Crystal record: NaYSeTe (R3m)

NaYSeTe was modelled from NaBiSeTe (R3m; itself made from NaBiTe2 by substitution) by replacing Bi by Y.

The geometry is from PBE (VASP, 450 eV cutoff) under symmetry constraints. Single-point runs followed with the hybrid HSE06@PBE (GPAW). Values from the machine-learned potential PET-MAD-S 1.6 follow a separate relaxation.

Computing times, on virtual CPUs of a shared server
Method | k-points | One run
PBE (VASP) | 8×8×8 | not given
HSE06@PBE (GPAW) | 5×5×5 | 6.1 min on 2 CPUs
PET-MAD-S 1.6 | n/a | under 1 s on 1 CPU
One run is the wall time to compute the 4-atom cell from scratch, at fixed geometry with those k-points, plus any analysis of its bands, orbitals and charges, which differs between methods.

The HSE06@PBE k-mesh misses a band edge, which was reached by a step of 0.16 eV along the PBE bands. Spin-orbit coupling is left out of the properties listed below, though the crystal holds Te.

data_NaYSeTe
_symmetry_space_group_name_H-M 'R3m'
_symmetry_Int_Tables_number 160
_cell_length_a 4.275
_cell_length_b 4.275
_cell_length_c 21.923
_cell_angle_alpha 90
_cell_angle_beta 90
_cell_angle_gamma 120
loop_
_atom_site_label
_atom_site_fract_x
_atom_site_fract_y
_atom_site_fract_z
Na1 0 0 0.505
Se1 0 0 0.2573
Te1 0 0 0.7441
Y1 0 0 0.9936

Na has 3 Se at 3.10 and 3 Te at 3.22 Å; Y has 3 Se at 2.90 and 3 Te at 3.08 Å.

Band gap (eV): PBE gives 1.28, HSE06@PBE gives 2.13
Formation energy (eV/atom): PBE gives −1.517, PET-MAD-S 1.6 gives −1.801
Volume per atom (Å³): PBE gives 28.92, PET-MAD-S 1.6 gives 28.44
Bulk modulus (GPa): PET-MAD-S 1.6 gives 34
Harmonic-mean electron mass (m_e): PBE gives 0.505
Harmonic-mean hole mass (m_e): PBE gives 0.39

In PBE the gap is indirect; the valence edge is mainly Te p and Se p; the conduction edge is mainly Y d.

At 0 K, PET-MAD-S 1.6 finds no imaginary vibration in a supercell of 16 atoms.